Relaxed structures: TaNbV2N4

In TaNbV2N4, one N atom in 16 (next to 3 Ta and 3 V) was replaced by C, O or F. All runs used one cell of 32 atoms, in which the atoms and the lattice relaxed.

TaNbV2N4 (P-6m2), relaxed in HSEsol:
{"group": "P-6m2", "cell": {"a": 2.837, "c": 10.636}, "sites": [["N", "2i", "2/3", "1/3", 0.1327], ["N", "2i", "2/3", "1/3", 0.3674], ["Nb", "1c", "1/3", "2/3", 0], ["Ta", "1d", "1/3", "2/3", 0.5], ["V", "2g", 0, 0, 0.2493]]}

C substituting for N (next to 3 Ta and 3 V) in TaNbV2N4 (P-6m2), 1 in 16, relaxed in r2SCAN:
{"group": "P3m1", "cell": {"a": 5.768, "c": 10.707}, "sites": [["C", "1a", 0, 0, 0.6334], ["N", "1a", 0, 0, 0.1323], ["N", "1a", 0, 0, 0.3686], ["N", "1a", 0, 0, 0.8684], ["N", "3d", 0.0002, 0.5001, 0.1322], ["N", "3d", 0.0007, 0.5004, 0.6307], ["N", "3d", 0.0009, 0.5005, 0.3686], ["N", "3d", 0.5007, 0.0015, 0.8679], ["Nb", "1b", "1/3", "2/3", 0.9991], ["Nb", "3d", 0.3336, 0.1668, 0.9997], ["Ta", "1b", "1/3", "2/3", 0.4999], ["Ta", "3d", 0.3325, 0.1663, 0.5012], ["V", "1c", "2/3", "1/3", 0.2502], ["V", "1c", "2/3", "1/3", 0.7504], ["V", "3d", 0.1663, 0.3326, 0.7491], ["V", "3d", 0.1668, 0.3337, 0.2497]]}

C substituting for N (next to 3 Ta and 3 V) in TaNbV2N4 (P-6m2), 1 in 16, relaxed in PBEsol:
{"group": "P3m1", "cell": {"a": 5.745, "c": 10.595}, "sites": [["C", "1a", 0, 0, 0.6336], ["N", "1a", 0, 0, 0.1321], ["N", "1a", 0, 0, 0.3682], ["N", "1a", 0, 0, 0.8685], ["N", "3d", 0.0002, 0.5001, 0.132], ["N", "3d", 0.0007, 0.5003, 0.6312], ["N", "3d", 0.0008, 0.5004, 0.3682], ["N", "3d", 0.5007, 0.0015, 0.868], ["Nb", "1b", "1/3", "2/3", 0.9992], ["Nb", "3d", 0.3335, 0.1667, 0.9998], ["Ta", "1b", "1/3", "2/3", 0.4999], ["Ta", "3d", 0.3327, 0.1663, 0.5012], ["V", "1c", "2/3", "1/3", 0.2499], ["V", "1c", "2/3", "1/3", 0.7503], ["V", "3d", 0.1666, 0.3332, 0.7496], ["V", "3d", 0.1668, 0.3337, 0.2495]]}

C substituting for N (next to 3 Ta and 3 V) in TaNbV2N4 (P-6m2), 1 in 16, relaxed in HSE06:
{"group": "P3m1", "cell": {"a": 5.727, "c": 10.659}, "sites": [["C", "1a", 0, 0, 0.6348], ["N", "1a", 0, 0, 0.1324], ["N", "1a", 0, 0, 0.3676], ["N", "1a", 0, 0, 0.8683], ["N", "3d", 0.0004, 0.5002, 0.1322], ["N", "3d", 0.001, 0.5005, 0.3675], ["N", "3d", 0.0012, 0.5006, 0.6316], ["N", "3d", 0.5008, 0.0016, 0.8681], ["Nb", "1b", "1/3", "2/3", 0.9991], ["Nb", "3d", 0.3335, 0.1668, 0.9997], ["Ta", "1b", "1/3", "2/3", 0.4999], ["Ta", "3d", 0.3326, 0.1663, 0.5012], ["V", "1c", "2/3", "1/3", 0.2499], ["V", "1c", "2/3", "1/3", 0.751], ["V", "3d", 0.1663, 0.3327, 0.7493], ["V", "3d", 0.1668, 0.3336, 0.2494]]}

O substituting for N (next to 3 Ta and 3 V) in TaNbV2N4 (P-6m2), 1 in 16, relaxed in r2SCAN:
{"group": "P3m1", "cell": {"a": 5.745, "c": 10.797}, "sites": [["N", "1a", 0, 0, 0.1325], ["N", "1a", 0, 0, 0.3686], ["N", "1a", 0, 0, 0.8658], ["N", "3d", 0.0003, 0.5002, 0.3687], ["N", "3d", 0.0006, 0.5003, 0.8682], ["N", "3d", 0.5001, 0.0003, 0.1326], ["N", "3d", 0.5004, 0.0008, 0.6314], ["Nb", "1b", "1/3", "2/3", 0.001], ["Nb", "3d", 0.3329, 0.1665, 0.0003], ["O", "1a", 0, 0, 0.6291], ["Ta", "1b", "1/3", "2/3", 0.5005], ["Ta", "3d", 0.3363, 0.1681, 0.4976], ["V", "1c", "2/3", "1/3", 0.2492], ["V", "1c", "2/3", "1/3", 0.7502], ["V", "3d", 0.1666, 0.3333, 0.249], ["V", "3d", 0.1703, 0.3407, 0.7532]]}

O substituting for N (next to 3 Ta and 3 V) in TaNbV2N4 (P-6m2), 1 in 16, relaxed in PBEsol:
{"group": "P3m1", "cell": {"a": 5.726, "c": 10.673}, "sites": [["N", "1a", 0, 0, 0.1323], ["N", "1a", 0, 0, 0.3682], ["N", "1a", 0, 0, 0.8658], ["N", "3d", 0.0004, 0.5002, 0.8685], ["N", "3d", 0.0005, 0.5002, 0.3682], ["N", "3d", 0.5002, 0.0003, 0.1324], ["N", "3d", 0.5004, 0.0008, 0.6318], ["Nb", "1b", "1/3", "2/3", 0.0009], ["Nb", "3d", 0.3329, 0.1665, 0.0003], ["O", "1a", 0, 0, 0.6293], ["Ta", "1b", "1/3", "2/3", 0.5007], ["Ta", "3d", 0.3362, 0.1681, 0.4976], ["V", "1c", "2/3", "1/3", 0.2491], ["V", "1c", "2/3", "1/3", 0.7506], ["V", "3d", 0.1666, 0.3333, 0.2488], ["V", "3d", 0.1702, 0.3404, 0.7534]]}

O substituting for N (next to 3 Ta and 3 V) in TaNbV2N4 (P-6m2), 1 in 16, relaxed in HSE06:
{"group": "P3m1", "cell": {"a": 5.706, "c": 10.749}, "sites": [["N", "1a", 0, 0, 0.1324], ["N", "1a", 0, 0, 0.3678], ["N", "1a", 0, 0, 0.8661], ["N", "3d", 0.0004, 0.5002, 0.3679], ["N", "3d", 0.0006, 0.5003, 0.8681], ["N", "3d", 0.5001, 0.0003, 0.1326], ["N", "3d", 0.5004, 0.0009, 0.6323], ["Nb", "1b", "1/3", "2/3", 0.001], ["Nb", "3d", 0.333, 0.1665, 0.0003], ["O", "1a", 0, 0, 0.6296], ["Ta", "1b", "1/3", "2/3", 0.5004], ["Ta", "3d", 0.3361, 0.168, 0.4977], ["V", "1c", "2/3", "1/3", 0.249], ["V", "1c", "2/3", "1/3", 0.7504], ["V", "3d", 0.1666, 0.3332, 0.2488], ["V", "3d", 0.1702, 0.3405, 0.7535]]}

F substituting for N (next to 3 Ta and 3 V) in TaNbV2N4 (P-6m2), 1 in 16, spin-polarized, relaxed in r2SCAN (doubtful):
{"group": "P3m1", "cell": {"a": 5.809, "c": 10.808}, "sites": [["F", "1a", 0, 0, 0.6199], ["N", "1a", 0, 0, 0.132], ["N", "1a", 0, 0, 0.3686], ["N", "1a", 0, 0, 0.8633], ["N", "3d", 0.0008, 0.5004, 0.1315], ["N", "3d", 0.0034, 0.5017, 0.3681], ["N", "3d", 0.5005, 0.0009, 0.6284], ["N", "3d", 0.5005, 0.0011, 0.874], ["Nb", "1b", "1/3", "2/3", 0.0026], ["Nb", "3d", 0.3323, 0.1662, 0.0004], ["Ta", "1b", "1/3", "2/3", 0.5013], ["Ta", "3d", 0.3427, 0.1713, 0.4938], ["V", "1c", "2/3", "1/3", 0.2478], ["V", "1c", "2/3", "1/3", 0.7496], ["V", "3d", 0.1674, 0.3348, 0.248], ["V", "3d", 0.1792, 0.3585, 0.7607]]}

F substituting for N (next to 3 Ta and 3 V) in TaNbV2N4 (P-6m2), 1 in 16, spin-polarized, relaxed in PBEsol:
{"group": "P3m1", "cell": {"a": 5.757, "c": 10.692}, "sites": [["F", "1a", 0, 0, 0.6226], ["N", "1a", 0, 0, 0.1318], ["N", "1a", 0, 0, 0.3681], ["N", "1a", 0, 0, 0.8631], ["N", "3d", 0.0027, 0.5014, 0.3669], ["N", "3d", 0.5005, 0.0009, 0.132], ["N", "3d", 0.5006, 0.0012, 0.6314], ["N", "3d", 0.5012, 0.0023, 0.8718], ["Nb", "1b", "1/3", "2/3", 0.0019], ["Nb", "3d", 0.3321, 0.166, 0.0003], ["Ta", "1b", "1/3", "2/3", 0.5017], ["Ta", "3d", 0.3427, 0.1713, 0.4941], ["V", "1c", "2/3", "1/3", 0.2478], ["V", "1c", "2/3", "1/3", 0.7496], ["V", "3d", 0.1666, 0.3331, 0.2477], ["V", "3d", 0.1772, 0.3544, 0.7604]]}
